Crystal record: AgCoAsO4 (P21/c)

The starting structure is that of AgZnPO4 (P21/c), with Zn replaced by Co, and P replaced by As.

Method
VASP relaxed the atoms and the lattice in PBE+U, with PBE PAW potentials (O, Co, As, Ag), a 520 eV cutoff, Gaussian smearing of 0.05 eV, U = 3.32 eV on Co d and 5×2×3 k-points along the computed cell's own vectors. r2SCAN was run once at that geometry, with no U, from the same starting spins. The spins are collinear and spin–orbit coupling is left out, so no moment has an orbital part. An atom's moment is the part within a sphere round it, so the atoms' moments needn't add up to the cell's. In a test, such moments on V to Ni lay typically 0.2 to 0.4 μB from measured ordered moments. In a test, a search of spin orders like the one below ended with antiparallel spins for three in four known antiferromagnets, and with parallel ones for seven in eight ferromagnets.

Computing times, on virtual CPUs of a shared Intel Xeon server
Method | k-points | Work | Runs | Total CPU time
PBE+U (VASP) | 5×2×3 | 1 cell of 28 atoms, relaxed | 7 | 6.6 h
r2SCAN (VASP) | 5×2×3 | 1 cell of 28 atoms, fixed geometry | 1 | 2.1 h
A total includes any relaxation, mostly from another method's geometry, and further runs for band edges, spin states, other properties or references, whose cells and meshes can differ.

The PBE+U formation energy is against the pure elements, each relaxed by the same method but with no U on Co. It includes the fitted corrections of Wang et al. (2021) that the Materials Project uses: −0.687 eV for each O and −1.638 eV for each Co. In a test on known compounds, such values lay typically 0.05 eV per atom from measured enthalpies, and over 0.18 in one case of ten. It doesn't show whether the crystal is stable against other compounds.

Structure
The crystal is monoclinic (P21/c). Its 28-atom cell in extended XYZ format, in Å:
28
Lattice="5.3732 0 0.0465 0 10.8957 0 -5.2506 0 7.5187" pbc="T T T"
O -0.805 4.164 1.458
O -3.43 1.283 5.218
O 0.928 6.731 6.107
O 3.553 9.612 2.348
O 1.351 6.025 1.722
O -1.275 10.318 5.482
O -1.228 4.87 5.843
O 1.397 0.577 2.083
O 1.667 3.611 0.244
O -0.958 1.836 4.003
O -1.545 7.284 7.321
O 1.081 9.059 3.562
O 1.399 3.629 3.09
O -1.226 1.819 6.85
O -1.277 7.266 4.475
O 1.348 9.077 0.715
Co -1.655 3.685 7.364
Co 0.971 1.763 3.605
Co 1.777 7.211 0.201
Co -0.848 9.133 3.961
As 0.908 4.354 1.596
As -1.718 1.094 5.355
As -0.785 6.542 5.969
As 1.84 9.802 2.21
Ag -1.758 4.229 3.679
Ag -4.384 1.219 7.438
Ag 1.881 6.667 3.886
Ag 4.506 9.676 0.127

Spin moments in μB, in the same order of atoms:
PBE+U: 0.04 −0.04 0.04 −0.04 0.03 −0.03 0.03 −0.03 0.03 −0.03 0.03 −0.03 −0.02 0.02 −0.02 0.02 2.71 −2.71 2.71 −2.71 0.01 −0.01 0.01 −0.01 0.00 0.00 0.00 0.00
r2SCAN: 0.05 −0.05 0.05 −0.05 0.04 −0.04 0.04 −0.04 0.04 −0.04 0.04 −0.04 −0.04 0.04 −0.04 0.04 2.66 −2.66 2.66 −2.66 0.01 −0.01 0.01 −0.01 0.00 0.00 0.00 0.00

Results
Property | Method and value
Net spin moment of the 28-atom cell | PBE+U gives 0.00 μB, r2SCAN gives 0.00 μB
Formation energy | PBE+U gives −1.352 eV/atom
Volume | PBE+U gives 15.82 Å³ per atom

In PBE+U the state given has antiparallel spins that cancel, and a gap at the computed k-points. Its spins started with sizes of 4 μB on Co. The crystal was first relaxed from a start with parallel spins, and two other patterns of signs were then tried at that geometry. The lower lay 4 meV per atom of Co below the first state, so it was relaxed in its turn and is the one given. The first had parallel spins, with a net moment of 12.00 μB for this cell. So small a difference leaves the true order open. The relaxation kept the symmetry of the atoms and their starting spins. Any distortions of under 0.02 Å were then averaged out.